PrCo4B4 (P42/n)

The starting structure is Materials Project mp-975663.

Method
VASP relaxed the atoms and the lattice in PBE, with PBE PAW potentials (B, Co, Pr_3), a 520 eV cutoff, Gaussian smearing of 0.1 eV and 4×4×7 k-points along the computed cell's own vectors. The spins are collinear and spin–orbit coupling is left out, so no moment has an orbital part. An atom's moment is the part within a sphere round it, so the atoms' moments needn't add up to the cell's.

Computing times, on virtual CPUs of a shared Intel Xeon server
Method | k-points | Work | Runs | Total CPU time
PBE (VASP) | 4×4×7 | 1 cell of 18 atoms, relaxed | 4 | 45 min
A total includes any relaxation, mostly from another method's geometry, and further runs for band edges, spin states, other properties or references, whose cells and meshes can differ.

The 4f electrons of Pr are frozen in the core, as in Pr³⁺, so no computed moment includes theirs. By Hund's rules the free ion has 3.2 μB, from spin and orbit together, and a crystal's field can lower that. The PBE formation energy is against the pure elements, each relaxed by the same method, and has no fitted corrections. In a test on known compounds, such values lay typically 0.05 eV per atom from measured enthalpies, and over 0.18 in one case of ten. It doesn't show whether the crystal is stable against other compounds.

Structure
The crystal is tetragonal (P42/n). Its 18-atom cell in fractional coordinates:
a, b, c = 7.083, 7.083, 3.793 Å; α, β, γ = 90°, 90°, 90°
B 0.297 0.838 0.8963
B 0.703 0.162 0.8963
B 0.662 0.797 0.3963
B 0.338 0.203 0.3963
B 0.203 0.662 0.6037
B 0.797 0.338 0.6037
B 0.838 0.703 0.1037
B 0.162 0.297 0.1037
Co 0.8848 0.3575 0.1062
Co 0.1152 0.6425 0.1062
Co 0.1425 0.3848 0.6062
Co 0.8575 0.6152 0.6062
Co 0.6152 0.1425 0.3938
Co 0.3848 0.8575 0.3938
Co 0.3575 0.1152 0.8938
Co 0.6425 0.8848 0.8938
Pr 0.5 0.5 0
Pr 0 0 0.5

Spin moments in μB, without the 4f electrons of Pr, in the same order of atoms:
PBE: 0.00 0.00 0.00 0.00 0.00 0.00 0.00 0.00 0.00 0.00 0.00 0.00 0.00 0.00 0.00 0.00 0.00 0.00

Results
Property | Method and value
Net spin moment of the 18-atom cell, without the 4f electrons of Pr | PBE gives 0.00 μB
Formation energy | PBE gives −0.448 eV/atom
Volume | PBE gives 10.57 Å³ per atom

In PBE the state given has no atom with a moment of 0.1 μB or more, and no gap or one of under 0.1 eV. Its spins started with sizes of 2.5 μB on Co. The crystal was first relaxed from a start with parallel spins, and two other patterns of signs were then tried at that geometry. Both ended with much the same moments as the first. An order that wasn't tried may lie lower. The relaxation kept the symmetry of the atoms and their starting spins. Any distortions of under 0.02 Å were then averaged out.